Relaxed structures: Al2V2O7

One point defect at a time was put into Al2V2O7: O vacancy (site 2 of 4); O vacancy (site 3 of 4); V vacancy. The perfect cell has 44 atoms. Its lattice was held, and the atoms relaxed.

Al2V2O7 (C2/c), spin-polarized, relaxed in PBEsol:
{"group": "C2/c", "cell": {"a": 6.376, "b": 8.053, "c": 10.069, "beta": 106.27}, "sites": [["Al", "8f", 0.0456, 0.1726, 0.9847], ["O", "4e", 0, 0.4968, 0.25], ["O", "8f", 0.0497, 0.0287, 0.127], ["O", "8f", 0.1801, 0.291, 0.6117], ["O", "8f", 0.2172, 0.3411, 0.0859], ["V", "8f", 0.237, 0.4778, 0.6985]]}

A neutral O vacancy (site 2 of 4) in Al2V2O7 (C2/c), 44-atom cell, spin-polarized, relaxed in PBEsol:
43
Lattice="6.3763 0 0.0062 0 -8.0534 0 -0.3569 4.0267 -9.6663" pbc="T T T"
Al 2.53 -1.536 -9.501
Al 5.652 2.368 -9.546
O 4.118 -2.449 -8.972
O 0.685 -1.345 -8.756
O 4.029 2.614 -8.753
O 0.592 1.714 -8.608
O 2.772 0.068 -8.42
V 3.743 -3.854 -7.822
V 0.602 0.178 -7.726
O 2.064 -3.609 -7.34
O 5.297 0.095 -7.227
V 3.633 0.216 -6.723
V 0.426 -3.728 -6.627
O 4.688 -3.793 -6.181
O 1.464 0.147 -6.032
O 3.636 1.749 -5.915
O 0.286 -5.371 -5.762
O 3.518 -1.249 -5.671
O 0.264 -2.308 -5.492
Al 4.955 -5.446 -5.097
Al 1.751 -1.437 -4.906
Al 4.527 -2.547 -4.755
Al 1.058 1.366 -4.699
O 2.706 -2.771 -4.09
O 5.694 1.2 -4.127
O 2.163 -5.684 -3.723
O 4.677 -4.242 -3.738
O 1.367 -0.237 -3.526
O 5.238 -1.579 -3.402
V 2.419 -4.167 -2.957
V 5.493 -0.01 -2.752
O 0.783 -3.772 -2.526
O 3.83 0.287 -2.295
V 5.533 -4.185 -2.097
V 2.235 -0.156 -1.849
O 5.787 -5.803 -1.545
O 3.173 -4.368 -1.219
O 2.463 -1.708 -1.123
O 6.266 -0.239 -0.915
O 5.214 -2.967 -0.76
O 1.931 -6.879 -0.652
Al 0.072 -6.585 -0.117
Al 3.491 -2.769 -0.137

A neutral O vacancy (site 3 of 4) in Al2V2O7 (C2/c), 44-atom cell, spin-polarized, relaxed in PBEsol:
43
Lattice="6.3763 0 0.0062 0 -8.0534 0 -0.3569 4.0267 -9.6663" pbc="T T T"
Al 5.679 2.589 -9.54
Al 2.46 -1.441 -9.43
O 0.696 -1.271 -8.864
O 3.938 2.729 -8.879
O 0.599 1.751 -8.679
O 3.72 -2.333 -8.572
O 5.939 -3.837 -8.448
O 2.74 0.215 -8.358
V 3.795 -3.849 -7.774
V 0.483 0.238 -7.822
O 2.122 -4.031 -7.28
O 5.225 0.37 -7.158
V 0.467 -3.849 -6.769
V 3.514 0.349 -6.621
O 1.39 0.178 -6.165
O 4.632 -3.882 -6.057
O 0.536 -2.329 -5.969
O 3.475 -1.258 -5.777
O 0.334 -5.238 -5.576
O 3.265 1.733 -5.343
Al 1.744 -1.362 -5.071
Al 4.857 -5.435 -4.898
Al 1.207 1.387 -4.849
Al 4.276 -2.612 -4.735
O 2.551 -2.669 -4.129
O 5.812 1.261 -4.091
O 5.471 -1.642 -3.819
O 1.524 -0.087 -3.692
O 4.47 -4.237 -3.565
V 5.613 -0.154 -2.934
O 0.72 -4.088 -2.45
V 2.34 -3.58 -2.541
O 3.978 0.032 -2.389
V 5.372 -4.332 -1.889
V 2.302 -0.236 -1.913
O 2.512 -2.038 -1.393
O 0.161 -0.369 -1.273
O 5.597 -5.925 -1.221
O 3.349 -4.391 -1.098
O 5.299 -2.866 -0.752
O 2.083 -6.884 -0.724
Al 0.353 -6.733 -0.166
Al 3.578 -2.752 -0.096

A neutral V vacancy in Al2V2O7 (C2/c), 44-atom cell, spin-polarized, relaxed in PBEsol:
43
Lattice="6.3763 0 0.0062 0 -8.0534 0 -0.3569 4.0267 -9.6663" pbc="T T T"
Al 5.683 2.638 -9.471
O 0.987 -1.369 -8.95
O 3.616 -2.478 -8.696
O 3.997 2.725 -8.732
O -0.307 -3.827 -8.472
O 0.376 1.572 -8.48
O 2.756 0.392 -8.178
V 0.763 0.097 -7.816
V 3.698 -3.86 -7.724
O 5.373 -0.413 -7.492
O 2.115 -4.082 -7.218
V 3.902 0.083 -6.835
V 0.354 -3.801 -6.661
O 4.592 -3.521 -6.18
O 4.184 1.548 -6.069
O 1.18 0.275 -5.98
O 0.738 -2.357 -5.856
O 3.37 -1.214 -5.792
O 0.291 -5.175 -5.727
Al 1.68 -1.174 -4.907
Al 0.979 1.562 -4.654
Al 4.134 -2.565 -4.535
Al 4.148 -5.673 -4.438
O 2.486 -5.859 -4.136
O 5.44 -1.488 -3.934
O 5.625 1.434 -3.879
O 4.584 -4.114 -3.625
O 2.664 -1.973 -3.612
O 1.163 -0.042 -3.514
V 5.634 -0.132 -2.921
O 0.542 -3.838 -2.386
O 3.97 -0.057 -2.359
V 2.359 -0.567 -2.107
V 5.443 -4.184 -1.924
O 6.321 -0.3 -1.224
O 2.04 -7.003 -1.071
O 5.635 -5.72 -1.126
O 3.405 -4.284 -1.047
O 2.33 -1.712 -0.857
O 5.273 -2.733 -0.782
Al 0.427 -6.74 -0.244
Al 2.904 -5.695 -0.225
Al 3.565 -2.785 -0.107
